Monoclinic Nb3Mo2CrN6 from first principles

The starting structure is that of MoN (P6_3/mmc), with 1/2 of the Mo replaced by Nb and 1/6 of the Mo replaced by Cr in one ordered arrangement.

PBEsol: plane-wave DFT (our DFT code), gave the structure
HSE06: hybrid DFT (our DFT code), relaxed for itself
PET-OMat-S: machine-learned potential, relaxed for itself

Computing times, on virtual CPUs of a shared AMD EPYC server
Method | k-points | One run
PBEsol (our DFT code) | 11×11×5 | 70 s on 1 CPU
r2SCAN (VASP) | 11×11×5 | not given
MVS (VASP) | 11×11×5 | not given
HSE06 (our DFT code) | 10×10×5 | 62 s on 8 CPUs
PET-OMat-S | n/a | under 1 s on 1 CPU
PBEsol+DMFT (w2dynamics) | 12×12×6 | not given
One run is the wall time to compute the 12-atom cell from scratch, at fixed geometry with those k-points, plus any analysis of its bands, orbitals and charges, which differs between methods. DMFT's k-points and times are for primitive cells, which can have fewer atoms, and one run covers its bands and all the iterations of its loop.

The properties listed below are for a state without spin. A further run found that under PBEsol a magnetic state lies lower, so the missing moment comes from the set-up and isn't that functional's prediction. Bulk Nb3Mo2CrN6 was computed without spin, since parallel spins gain little or nothing in it. At its relaxed geometry under PBEsol, an antiparallel start keeps its moments and ends about 35 meV per magnetic atom lower, so the moment, gap and stability given are not the ground state's. HSE06 tends to make a metal's bands too wide and its moments too large, so a GGA is often nearer to measurement. The density of states is a broadened average over interpolated bands, and can be 20% or more from the value at the Fermi level itself.

Method | Formation energy (eV/atom) | Volume per atom (Å³) | Bulk modulus (GPa) | Density of states within 0.4 eV of E_F (states/eV per atom)
PBEsol | −0.870 | 9.90 | n/a | 0.45
HSE06 | −0.619 | 9.91 | n/a | 0.35
PET-OMat-S | −0.697 | 10.42 | 285 | n/a

It has no band gap in PBEsol, and the states at the Fermi level are mainly Nb d, Cr d and Mo d. It has none in HSE06 either. Dynamical mean-field theory (PBEsol+DMFT in w2dynamics; U = 5.7 eV and J = 0.7 eV on Cr d; U = 3.7 eV and J = 0.53 eV on Mo d; U = 3.1 eV and J = 0.48 eV on Nb d; a static U of 6 eV on N p) describes the paramagnet at 600 K. Such results depend on U and J, and some true Mott insulators stay metals. The paramagnet is a Fermi liquid. It has a mass enhancement of 1.5 and unscreened d moments of up to 0.9 μB.

At 0 K, PET-OMat-S finds no imaginary vibration in a supercell of 24 atoms.

data_Nb3Mo2CrN6
_symmetry_space_group_name_H-M 'C2/m'
_symmetry_Int_Tables_number 12
_cell_length_a 12.302
_cell_length_b 2.851
_cell_length_c 7.488
_cell_angle_alpha 90
_cell_angle_beta 115.15
_cell_angle_gamma 90
loop_
_atom_site_label
_atom_site_fract_x
_atom_site_fract_y
_atom_site_fract_z
N1 0.1402 0 0.0264
N2 0.5231 0 0.3151
N3 0.1897 0 0.6395
Cr1 0 0 0.5
Nb1 0 0.5 0
Nb2 0.1645 0 0.3366
Mo1 0.3328 0 0.1673